Relaxed structures: Sn3GeO8

In Sn3GeO8, one Sn atom in 6 (site 1 of 2) was replaced by Ga, In or Sb. All runs used one cell of 24 atoms, in which the atoms and the lattice relaxed.

Ga substituting for Sn (site 1 of 2) in Sn3GeO8 (Immm), 1 in 6, spin-polarized, relaxed in PBEsol (VASP):
24
Lattice="-6.2137 0 0 0 -6.593 0 0 0 6.634" pbc="T T T"
O -3.11 -4.636 0
O -0.002 -4.594 0
Sn -4.665 -3.296 0
Sn -1.553 -3.296 0
O -3.11 -1.957 0
O -0.002 -1.999 0
Sn -6.189 0 0
Ge -3.124 0 0
O -1.658 0 1.237
O -4.544 0 1.276
O -4.772 -3.296 2.064
O -1.448 -3.296 2.073
O -6.165 -5.269 3.317
O -3.159 -5.314 3.317
Ge -6.206 -3.296 3.317
Sn -3.119 -3.296 3.317
O -6.165 -1.324 3.317
O -3.159 -1.279 3.317
Ga -4.648 0 3.317
Sn -1.556 0 3.317
O -4.772 -3.296 4.57
O -1.448 -3.296 4.561
O -4.544 0 5.358
O -1.658 0 5.397

In substituting for Sn (site 1 of 2) in Sn3GeO8 (Immm), 1 in 6, spin-polarized, relaxed in PBEsol (VASP):
24
Lattice="-6.2898 0 0 0 -6.6445 0 0 0 6.7053" pbc="T T T"
O -3.139 -4.662 0
O -6.287 -4.626 0
Sn -4.718 -3.322 0
Sn -1.567 -3.322 0
O -6.287 -2.019 0
O -3.139 -1.982 0
Sn -6.269 0 0
Ge -3.149 0 0
O -4.588 0 1.224
O -1.672 0 1.244
O -4.834 -3.322 2.097
O -1.472 -3.322 2.082
O -3.097 -5.308 3.353
O -0.06 -5.249 3.353
Sn -3.15 -3.322 3.353
Ge -0.019 -3.322 3.353
O -0.06 -1.396 3.353
O -3.097 -1.337 3.353
In -4.726 0 3.353
Sn -1.581 0 3.353
O -4.834 -3.322 4.608
O -1.472 -3.322 4.624
O -4.588 0 5.481
O -1.672 0 5.462

Sb substituting for Sn (site 1 of 2) in Sn3GeO8 (Immm), 1 in 6, relaxed in PBEsol (VASP):
24
Lattice="-6.3148 0 0 0 -6.6742 0 0 0 6.6595" pbc="T T T"
O -6.312 -4.653 0
O -3.159 -4.698 0
Sn -4.736 -3.337 0
Sn -1.577 -3.337 0
O -6.312 -2.021 0
O -3.159 -1.976 0
Ge -3.135 0 0
Sn -0.009 0 0
O -4.636 0 1.27
O -1.682 0 1.256
O -4.838 -3.337 2.083
O -1.476 -3.337 2.087
O -3.187 -5.38 3.33
O -6.294 -5.328 3.33
Ge -6.308 -3.337 3.33
Sn -3.16 -3.337 3.33
O -6.294 -1.346 3.33
O -3.187 -1.294 3.33
Sb -4.736 0 3.33
Sn -1.579 0 3.33
O -4.838 -3.337 4.576
O -1.476 -3.337 4.572
O -4.636 0 5.389
O -1.682 0 5.404
